Relaxed structures: VRuO4

Films of VRuO4 with (010) faces were cut to different thicknesses. Each has the bulk's composition, and bare surfaces. Indices refer to the conventional cell of the ordered crystal (Cmmm). On the tetragonal axes of the simpler crystal in which V and Ru aren't told apart, (010) is of the type {110}. The in-plane lattice was held at the bulk's, and all atoms relaxed.

The (010) surface of VRuO4 (Cmmm), 6.7 Å film, relaxed in PBE (VASP):
12
Lattice="2.7989 0 0 0 6.5796 0 0 0 19.1864" pbc="T T F"
O 0 0 6.331
Ru 1.399 0 7.615
O 1.399 2.036 7.812
O 1.399 4.543 7.812
V 0 3.29 8.231
O 0 0 9.245
O 0 3.29 9.942
V 0 0 10.955
O 1.399 1.254 11.374
O 1.399 5.326 11.374
Ru 1.399 3.29 11.571
O 0 3.29 12.855

The (010) surface of VRuO4 (Cmmm), 10.0 Å film, relaxed in PBE (VASP):
18
Lattice="2.7989 0 0 0 6.5796 0 0 0 22.5206" pbc="T T F"
O 0 0 6.495
O 1.399 2.045 7.742
O 1.399 4.535 7.742
Ru 1.399 0 7.808
V 0 3.29 8.086
O 0 0 9.311
O 0 3.29 9.823
V 0 0 11.26
O 1.399 1.298 11.26
Ru 1.399 3.29 11.26
O 1.399 5.281 11.26
O 0 3.29 12.697
O 0 0 13.21
V 0 3.29 14.435
Ru 1.399 0 14.713
O 1.399 2.045 14.779
O 1.399 4.535 14.779
O 0 0 16.025

The (010) surface of VRuO4 (Cmmm), 13.3 Å film, relaxed in PBE (VASP):
24
Lattice="2.7989 0 0 0 6.5796 0 0 0 25.8549" pbc="T T F"
O 0 0 6.328
Ru 1.399 0 7.618
O 1.399 2.042 7.72
O 1.399 4.537 7.72
V 0 3.29 8.12
O 0 0 9.218
O 0 3.29 9.832
V 0 0 10.988
O 1.399 1.302 11.205
O 1.399 5.277 11.205
Ru 1.399 3.29 11.407
O 0 3.29 12.74
O 0 0 13.115
Ru 1.399 0 14.448
O 1.399 1.987 14.65
O 1.399 4.592 14.65
V 0 3.29 14.867
O 0 0 16.023
O 0 3.29 16.637
V 0 0 17.735
O 1.399 1.248 18.135
O 1.399 5.332 18.135
Ru 1.399 3.29 18.237
O 0 3.29 19.527
